Relaxed structures: Mg2YAg

Superlattices of Mg2YAg and Li2YAg were built with (001) interfaces. Each has n planes of Mg and then n of Li, and n was varied. Each stands free: its atoms and lattice relaxed, so the two kinds of layer share one in-plane lattice. The two pure crystals are given unstrained, in the same structure.

Mg2YAg (F-43m), relaxed in MS2 (VASP):
{"group": "F-43m", "cell": {"a": 7.062}, "sites": [["Ag", "4d", 0.25, 0.25, 0.75], ["Mg", "4b", 0, 0, 0.5], ["Mg", "4c", 0.25, 0.25, 0.25], ["Y", "4a", 0, 0, 0]]}

Mg2YAg (F-43m), relaxed in HSE06 (our DFT code):
{"group": "F-43m", "cell": {"a": 7.115}, "sites": [["Ag", "4d", 0.25, 0.25, 0.75], ["Mg", "4b", 0, 0, 0.5], ["Mg", "4c", 0.25, 0.25, 0.25], ["Y", "4a", 0, 0, 0]]}

LiMgYAg (F-43m), 1 + 1 superlattice, unstable to distortion according to a learned potential, relaxed in PBEsol (our DFT code):
{"group": "F-43m", "cell": {"a": 6.981}, "sites": [["Ag", "4d", 0.25, 0.25, 0.75], ["Li", "4b", 0, 0, 0.5], ["Mg", "4c", 0.25, 0.25, 0.25], ["Y", "4a", 0, 0, 0]]}

LiMgYAg (F-43m), 1 + 1 superlattice, unstable to distortion according to a learned potential, relaxed in MS2 (VASP):
{"group": "F-43m", "cell": {"a": 7.027}, "sites": [["Ag", "4c", 0.25, 0.25, 0.25], ["Li", "4b", 0, 0, 0.5], ["Mg", "4d", 0.25, 0.25, 0.75], ["Y", "4a", 0, 0, 0]]}

LiMgYAg (F-43m), 1 + 1 superlattice, unstable to distortion according to a learned potential, relaxed in HSE06 (our DFT code):
{"group": "F-43m", "cell": {"a": 7.103}, "sites": [["Ag", "4c", 0.25, 0.25, 0.25], ["Li", "4b", 0, 0, 0.5], ["Mg", "4d", 0.25, 0.25, 0.75], ["Y", "4a", 0, 0, 0]]}

LiMgYAg (Pmm2), 2 + 2 superlattice, unstable to distortion according to a learned potential, relaxed in PBEsol (our DFT code):
{"group": "Pmm2", "cell": {"a": 4.78, "b": 4.87, "c": 7.203}, "sites": [["Ag", "1b", 0, 0.5, 0.2455], ["Ag", "1c", 0.5, 0, 0.7471], ["Li", "1c", 0.5, 0, 0.2493], ["Li", "1d", 0.5, 0.5, 0.9999], ["Mg", "1a", 0, 0, 0.4983], ["Mg", "1b", 0, 0.5, 0.7596], ["Y", "1a", 0, 0, 0.01], ["Y", "1d", 0.5, 0.5, 0.4903]]}

LiMgYAg (Pmm2), 2 + 2 superlattice, unstable to distortion according to a learned potential, relaxed in HSE06 (our DFT code) (doubtful: it relaxed to a cell whose proportions differ from the given one's by over 8%):
{"group": "Pmm2", "cell": {"a": 4.627, "b": 4.891, "c": 7.76}, "sites": [["Ag", "1b", 0, 0.5, 0.2409], ["Ag", "1c", 0.5, 0, 0.7439], ["Li", "1c", 0.5, 0, 0.2559], ["Li", "1d", 0.5, 0.5, 0.0022], ["Mg", "1a", 0, 0, 0.4972], ["Mg", "1b", 0, 0.5, 0.7609], ["Y", "1a", 0, 0, 0.0104], ["Y", "1d", 0.5, 0.5, 0.4886]]}

LiMgYAg (I-4m2), 3 + 3 superlattice, unstable to distortion according to a learned potential, relaxed in PBEsol (our DFT code):
{"group": "I-4m2", "cell": {"a": 4.936, "c": 20.765}, "sites": [["Ag", "2c", 0, 0.5, 0.25], ["Ag", "4f", 0, 0.5, 0.5846], ["Li", "2d", 0, 0.5, 0.75], ["Li", "4e", 0, 0, 0.1665], ["Mg", "2b", 0, 0, 0.5], ["Mg", "4f", 0, 0.5, 0.0875], ["Y", "2a", 0, 0, 0], ["Y", "4e", 0, 0, 0.3296]]}

LiMgYAg (I-4m2), 3 + 3 superlattice, unstable to distortion according to a learned potential, relaxed in HSE06 (our DFT code):
{"group": "I-4m2", "cell": {"a": 5.03, "c": 21.015}, "sites": [["Ag", "2c", 0, 0.5, 0.25], ["Ag", "4f", 0, 0.5, 0.5839], ["Li", "2d", 0, 0.5, 0.75], ["Li", "4e", 0, 0, 0.166], ["Mg", "2b", 0, 0, 0.5], ["Mg", "4f", 0, 0.5, 0.0867], ["Y", "2a", 0, 0, 0], ["Y", "4e", 0, 0, 0.3304]]}

LiMgYAg (Pmm2), 4 + 4 superlattice, unstable to distortion according to a learned potential, relaxed in r2SCAN (our DFT code):
{"group": "Pmm2", "cell": {"a": 4.936, "b": 4.995, "c": 14.084}, "sites": [["Ag", "1b", 0, 0.5, 0.1239], ["Ag", "1b", 0, 0.5, 0.6212], ["Ag", "1c", 0.5, 0, 0.3709], ["Ag", "1c", 0.5, 0, 0.8746], ["Li", "1a", 0, 0, 0.2503], ["Li", "1b", 0, 0.5, 0.3719], ["Li", "1c", 0.5, 0, 0.1325], ["Li", "1d", 0.5, 0.5, 0.0022], ["Mg", "1a", 0, 0, 0.7515], ["Mg", "1b", 0, 0.5, 0.8821], ["Mg", "1c", 0.5, 0, 0.623], ["Mg", "1d", 0.5, 0.5, 0.4965], ["Y", "1a", 0, 0, 0.0067], ["Y", "1a", 0, 0, 0.4933], ["Y", "1d", 0.5, 0.5, 0.2496], ["Y", "1d", 0.5, 0.5, 0.7498]]}

LiMgYAg (Pmm2), 4 + 4 superlattice, unstable to distortion according to a learned potential, relaxed in PBEsol (our DFT code):
{"group": "Pmm2", "cell": {"a": 4.892, "b": 4.947, "c": 13.876}, "sites": [["Ag", "1b", 0, 0.5, 0.1246], ["Ag", "1b", 0, 0.5, 0.6211], ["Ag", "1c", 0.5, 0, 0.3704], ["Ag", "1c", 0.5, 0, 0.8759], ["Li", "1a", 0, 0, 0.2502], ["Li", "1b", 0, 0.5, 0.3699], ["Li", "1c", 0.5, 0, 0.132], ["Li", "1d", 0.5, 0.5, 0.0031], ["Mg", "1a", 0, 0, 0.7518], ["Mg", "1b", 0, 0.5, 0.8836], ["Mg", "1c", 0.5, 0, 0.6228], ["Mg", "1d", 0.5, 0.5, 0.495], ["Y", "1a", 0, 0, 0.0076], ["Y", "1a", 0, 0, 0.4928], ["Y", "1d", 0.5, 0.5, 0.2488], ["Y", "1d", 0.5, 0.5, 0.7504]]}

LiMgYAg (Pmm2), 4 + 4 superlattice, unstable to distortion according to a learned potential, relaxed in HSE06 (our DFT code):
{"group": "Pmm2", "cell": {"a": 4.955, "b": 5.03, "c": 14.146}, "sites": [["Ag", "1b", 0, 0.5, 0.1225], ["Ag", "1b", 0, 0.5, 0.6207], ["Ag", "1c", 0.5, 0, 0.3707], ["Ag", "1c", 0.5, 0, 0.8732], ["Li", "1a", 0, 0, 0.2505], ["Li", "1b", 0, 0.5, 0.3738], ["Li", "1c", 0.5, 0, 0.1334], ["Li", "1d", 0.5, 0.5, 0.0023], ["Mg", "1a", 0, 0, 0.7515], ["Mg", "1b", 0, 0.5, 0.8821], ["Mg", "1c", 0.5, 0, 0.6235], ["Mg", "1d", 0.5, 0.5, 0.4967], ["Y", "1a", 0, 0, 0.0059], ["Y", "1a", 0, 0, 0.4939], ["Y", "1d", 0.5, 0.5, 0.25], ["Y", "1d", 0.5, 0.5, 0.7493]]}

Li2YAg (F-43m), unstable to distortion according to a learned potential, relaxed in PBEsol (our DFT code):
{"group": "F-43m", "cell": {"a": 6.877}, "sites": [["Ag", "4d", 0.25, 0.25, 0.75], ["Li", "4b", 0, 0, 0.5], ["Li", "4c", 0.25, 0.25, 0.25], ["Y", "4a", 0, 0, 0]]}

Li2YAg (F-43m), unstable to distortion according to a learned potential, relaxed in MS2 (VASP):
{"group": "F-43m", "cell": {"a": 6.925}, "sites": [["Ag", "4d", 0.25, 0.25, 0.75], ["Li", "4b", 0, 0, 0.5], ["Li", "4c", 0.25, 0.25, 0.25], ["Y", "4a", 0, 0, 0]]}

Li2YAg (F-43m), unstable to distortion according to a learned potential, relaxed in HSE06 (our DFT code):
{"group": "F-43m", "cell": {"a": 7.005}, "sites": [["Ag", "4d", 0.25, 0.25, 0.75], ["Li", "4b", 0, 0, 0.5], ["Li", "4c", 0.25, 0.25, 0.25], ["Y", "4a", 0, 0, 0]]}
